Crystal record: AgPdAuSn4 (P2/m)

AgPdAuSn4 was derived from Pd2AuSn4 (R-3m) by replacing 50% of the Pd by Ag in an ordered pattern.

How was it computed?
The geometry is from r2SCAN (our DFT code, 500 eV cutoff) under symmetry constraints. Values from PBEsol (our DFT code) and the machine-learned potential PET-MAD-S 1.6 follow a separate relaxation.

Computing times, on virtual CPUs of a shared AMD EPYC server
Method | k-points | One run
r2SCAN (our DFT code) | 10×6×5 | 2.9 min on 2 CPUs
r2SCAN (VASP) | 10×6×5 | not given
PBEsol (our DFT code) | 10×6×5 | 2 min on 2 CPUs
MS-PBEl (VASP) | 10×6×5 | not given
r2SCAN+SOC (our DFT code) | 10×6×5 | 1.8 min on 12 CPUs
HSE06 (our DFT code) | 10×6×5 | 1.9 min on 16 CPUs
PET-MAD-S 1.6 | n/a | under 1 s on 1 CPU
One run is the wall time to compute the 14-atom cell from scratch, at fixed geometry with those k-points, plus any analysis of its bands, orbitals and charges, which differs between methods.

The density of states is a broadened average over interpolated bands, and can be 20% or more from the value at the Fermi level itself.

Where are the atoms?
data_AgPdAuSn4
_symmetry_space_group_name_H-M 'P2/m'
_symmetry_Int_Tables_number 10
_cell_length_a 7.705
_cell_length_b 4.421
_cell_length_c 9.772
_cell_angle_alpha 90
_cell_angle_beta 104.98
_cell_angle_gamma 90
loop_
_atom_site_label
_atom_site_fract_x
_atom_site_fract_y
_atom_site_fract_z
Ag1 0.5968 0.5 0.2936
Pd1 0.099 0 0.2979
Sn1 0.2931 0.5 0.3992
Sn2 0.1919 0 0.5938
Sn3 0.3701 0 0.1395
Sn4 0.1083 0.5 0.8525
Au1 0 0 0
Au2 0.5 0.5 0

What does the calculation predict?
Property | r2SCAN | PBEsol | PET-MAD-S 1.6
Formation energy (eV/atom) | −0.146 | −0.237 | −0.144
Volume per atom (Å³) | 22.97 | 22.48 | 22.95
Bulk modulus (GPa) | n/a | n/a | 72
Density of states within 0.4 eV of E_F (states/eV per atom) | 0.36 | 0.38 | n/a

It has no band gap in r2SCAN. It has none in HSE06 either.

What is known of its stability?
At 0 K, PET-MAD-S 1.6 finds no imaginary vibration in a supercell of 28 atoms. Its r2SCAN energy of mixing from Pd2AuSn4 and Ag2AuSn4 in the R-3m structure is +9 meV/atom.